Relaxed structures: HfTiSi3Ge

In HfTiSi3Ge, every Ti atom was replaced by Zr or Ta. Each began in the structure of HfTiSi3Ge, and the atoms and the lattice relaxed within its symmetry.

HfZrSi3Ge (Cm), relaxed in PBEsol (VASP):
{"group": "Cm", "cell": {"a": 7.386, "b": 7.345, "c": 7.517, "beta": 104.23}, "sites": [["Ge", "2a", 0.1253, 0, 0.501], ["Ge", "2a", 0.4702, 0, 0.8839], ["Hf", "4b", 0.1978, 0.2519, 0.7901], ["Si", "2a", 0.1258, 0.5, 0.5015], ["Si", "2a", 0.4734, 0.5, 0.8901], ["Si", "4b", 0.0273, 0.2476, 0.1096], ["Si", "4b", 0.3752, 0.2501, 0.5019], ["Zr", "2a", 0.3009, 0.5, 0.2104], ["Zr", "2a", 0.3038, 0, 0.2098]]}

HfTaSi3Ge (Cm), relaxed in PBEsol (VASP):
{"group": "Cm", "cell": {"a": 7.285, "b": 7.282, "c": 7.311, "beta": 104.49}, "sites": [["Ge", "2a", 0.1236, 0, 0.4939], ["Ge", "2a", 0.4702, 0, 0.8881], ["Hf", "4b", 0.1969, 0.2533, 0.7876], ["Si", "2a", 0.1232, 0.5, 0.4936], ["Si", "2a", 0.4753, 0.5, 0.8945], ["Si", "4b", 0.0312, 0.2455, 0.1245], ["Si", "4b", 0.3732, 0.2494, 0.4925], ["Ta", "2a", 0.2964, 0.5, 0.2115], ["Ta", "2a", 0.3087, 0, 0.2094]]}

HfZrSi3Ge (Cm), held on the lattice of HfTiSi3Ge, relaxed in r2SCAN (VASP):
{"group": "Cm", "cell": {"a": 7.239, "b": 7.25, "c": 7.369, "beta": 104.23}, "sites": [["Ge", "2a", 0.1255, 0, 0.5017], ["Ge", "2a", 0.4705, 0, 0.8849], ["Hf", "4b", 0.1979, 0.2518, 0.7909], ["Si", "2a", 0.1262, 0.5, 0.5022], ["Si", "2a", 0.4734, 0.5, 0.8905], ["Si", "4b", 0.027, 0.2475, 0.1082], ["Si", "4b", 0.3751, 0.2502, 0.5018], ["Zr", "2a", 0.3008, 0.5, 0.2097], ["Zr", "2a", 0.3037, 0, 0.2091]]}

HfZrSi3Ge (Cm), held on the lattice of HfTiSi3Ge, relaxed in PBEsol (VASP):
{"group": "Cm", "cell": {"a": 7.219, "b": 7.246, "c": 7.256, "beta": 104.42}, "sites": [["Ge", "2a", 0.1253, 0, 0.5015], ["Ge", "2a", 0.4697, 0, 0.8816], ["Hf", "4b", 0.1984, 0.2518, 0.7928], ["Si", "2a", 0.126, 0.5, 0.5018], ["Si", "2a", 0.4726, 0.5, 0.887], ["Si", "4b", 0.0282, 0.2476, 0.1131], ["Si", "4b", 0.375, 0.2502, 0.5009], ["Zr", "2a", 0.3002, 0.5, 0.2076], ["Zr", "2a", 0.3031, 0, 0.207]]}
